Monoclinic Zr2NbHfSi4 from first principles

This crystal was modelled from Zr2WTiSi4 (Pm; itself made from TiSi by substitution) by replacing Ti by Hf, then replacing W by Nb.

r2SCAN: meta-GGA DFT (VASP), gave the structure
LDA: plane-wave DFT (VASP), relaxed for itself
PET-OMat-S: machine-learned potential, relaxed for itself

Computing times, on virtual CPUs of a shared server
Method | k-points | One run
r2SCAN (VASP) | 7×9×5 | not given
r2SCAN (GPAW) | 7×9×5 | 4.7 min on 8 CPUs
LDA (VASP) | 7×9×5 | not given
SCAN (VASP) | 7×9×5 | not given
PET-OMat-S | n/a | under 1 s on 1 CPU
One run is the wall time to compute the 8-atom cell from scratch, at fixed geometry with those k-points, plus any analysis of its bands, orbitals and charges, which differs between methods.

The density of states is a broadened average over interpolated bands, and can be 20% or more from the value at the Fermi level itself.

Formation energy (eV/atom): r2SCAN gives −0.847, LDA gives −0.887, PET-OMat-S gives −0.819
Volume per atom (Å³): r2SCAN gives 16.83, LDA gives 16.30, PET-OMat-S gives 16.99
Bulk modulus (GPa): PET-OMat-S gives 152
Density of states at E_F (states/eV per atom): r2SCAN gives 0.38, LDA gives 0.39

It has no band gap in r2SCAN, and the states at the Fermi level are mainly Zr d and Nb d.

At 0 K, PET-OMat-S finds no imaginary vibration in a supercell of 64 atoms.

Monoclinic, Pm (No. 6), with a = 5.229 Å, b = 3.760 Å, c = 6.848 Å, β = 90.8°
Si 1b (0.863, 1/2, 0.450), 1a (0.134, 0, 0.541), 1a (0.362, 0, 0.044), 1b (0.640, 1/2, 0.964)
Hf 1b (0.125, 1/2, 0.826)
Zr 1b (0.372, 1/2, 0.323), 1a (0.626, 0, 0.677)
Nb 1a (0.878, 0, 0.175)